Relaxed structures: PtPb

Films of PtPb with (10-10) faces were cut to different thicknesses. Each has the bulk's composition, and bare surfaces. The in-plane lattice was held at the bulk's, and all atoms relaxed.

The (10-10) surface of PtPb (P63/mmc), 3.7 Å film, relaxed in PBEsol (GPAW):
4
Lattice="4.2894 0 0 0 5.4722 0 0 0 15.4852" pbc="T T F"
Pb 0 1.368 6.639
Pt 2.145 0 7.743
Pt 2.145 2.736 7.743
Pb 0 4.104 8.846

The (10-10) surface of PtPb (P63/mmc), 7.5 Å film, relaxed in PBEsol (GPAW):
8
Lattice="4.2894 0 0 0 5.4722 0 0 0 19.2129" pbc="T T F"
Pb 0 1.368 6.668
Pt 2.145 0.008 7.888
Pt 2.145 2.728 7.888
Pb 0 4.104 8.893
Pb 2.145 1.368 10.32
Pt 0 2.744 11.325
Pt 0 5.464 11.325
Pb 2.145 4.104 12.545

The (10-10) surface of PtPb (P63/mmc), 11.2 Å film, relaxed in PBEsol (GPAW):
12
Lattice="4.2894 0 0 0 5.4722 0 0 0 22.9406" pbc="T T F"
Pb 0 1.368 6.621
Pt 2.145 2.75 7.839
Pt 2.145 5.459 7.839
Pb 0 4.104 8.995
Pb 2.145 1.368 10.234
Pt 0 0 11.47
Pt 0 2.736 11.47
Pb 2.145 4.104 12.707
Pb 0 1.368 13.946
Pt 2.145 0.014 15.102
Pt 2.145 2.722 15.102
Pb 0 4.104 16.319

The (10-10) surface of PtPb (P63/mmc), 14.9 Å film, relaxed in PBEsol (GPAW):
16
Lattice="4.2894 0 0 0 5.4722 0 0 0 26.6684" pbc="T T F"
Pb 0 1.368 6.627
Pt 2.145 2.752 7.824
Pt 2.145 5.456 7.824
Pb 0 4.104 8.994
Pb 2.145 1.368 10.25
Pt 0 2.742 11.479
Pt 0 5.467 11.479
Pb 2.145 4.104 12.734
Pb 0 1.368 13.934
Pt 2.145 0.006 15.189
Pt 2.145 2.73 15.189
Pb 0 4.104 16.418
Pb 2.145 1.368 17.674
Pt 0 0.016 18.844
Pt 0 2.72 18.844
Pb 2.145 4.104 20.041
